Relaxed structures: MgCd2ZnS4

One point defect at a time was put into strained MgCd2ZnS4: Zn vacancy; Cd-on-Zn antisite. The perfect cell has 32 atoms. Its lattice was held, and the atoms relaxed.

MgCd2ZnS4 (P3m1), under +0.5% of biaxial strain in the (0001) plane, relaxed in PBEsol (VASP):
{"group": "P3m1", "cell": {"a": 4.019, "c": 13.11}, "sites": [["Cd", "1b", "1/3", "2/3", 0.003], ["Cd", "1b", "1/3", "2/3", 0.4936], ["Mg", "1c", "2/3", "1/3", 0.7515], ["S", "1a", 0, 0, 0.0738], ["S", "1b", "1/3", "2/3", 0.3011], ["S", "1b", "1/3", "2/3", 0.8109], ["S", "1c", "2/3", "1/3", 0.5653], ["Zn", "1a", 0, 0, 0.2508]]}

A neutral Zn vacancy in MgCd2ZnS4 (P3m1), under +0.5% of biaxial strain in the (0001) plane, 32-atom cell, spin-polarized, relaxed in PBEsol (VASP):
{"group": "P3m1", "cell": {"a": 8.038, "c": 13.11}, "sites": [["Cd", "1a", 0, 0, 0.0006], ["Cd", "1a", 0, 0, 0.5086], ["Cd", "3d", 0.0179, 0.5089, 0.9928], ["Cd", "3d", 0.5023, 0.0047, 0.5087], ["Mg", "1c", "2/3", "1/3", 0.2407], ["Mg", "3d", 0.1674, 0.3347, 0.2501], ["S", "1a", 0, 0, 0.1929], ["S", "1a", 0, 0, 0.7018], ["S", "1b", "1/3", "2/3", 0.9034], ["S", "1c", "2/3", "1/3", 0.428], ["S", "3d", 0.0036, 0.5018, 0.1862], ["S", "3d", 0.1674, 0.3348, 0.4372], ["S", "3d", 0.3337, 0.1668, 0.9306], ["S", "3d", 0.5148, 0.0295, 0.6986], ["Zn", "3d", 0.3326, 0.1663, 0.754]]}

A neutral Cd-on-Zn antisite in MgCd2ZnS4 (P3m1), under +0.5% of biaxial strain in the (0001) plane, 32-atom cell, relaxed in PBEsol (VASP):
{"group": "P3m1", "cell": {"a": 8.038, "c": 13.11}, "sites": [["Cd", "1a", 0, 0, 0.7474], ["Cd", "1c", "2/3", "1/3", 0.5081], ["Cd", "1c", "2/3", "1/3", 0.9969], ["Cd", "3d", 0.1678, 0.3355, 0.503], ["Cd", "3d", 0.1687, 0.3374, 0.9995], ["Mg", "1b", "1/3", "2/3", 0.2472], ["Mg", "3d", 0.3342, 0.1671, 0.2488], ["S", "1a", 0, 0, 0.9381], ["S", "1b", "1/3", "2/3", 0.4312], ["S", "1c", "2/3", "1/3", 0.1887], ["S", "1c", "2/3", "1/3", 0.7003], ["S", "3d", 0.0001, 0.5, 0.9263], ["S", "3d", 0.1667, 0.3335, 0.191], ["S", "3d", 0.1754, 0.3507, 0.6946], ["S", "3d", 0.3346, 0.1673, 0.4348], ["Zn", "3d", 0.0009, 0.5005, 0.7493]]}
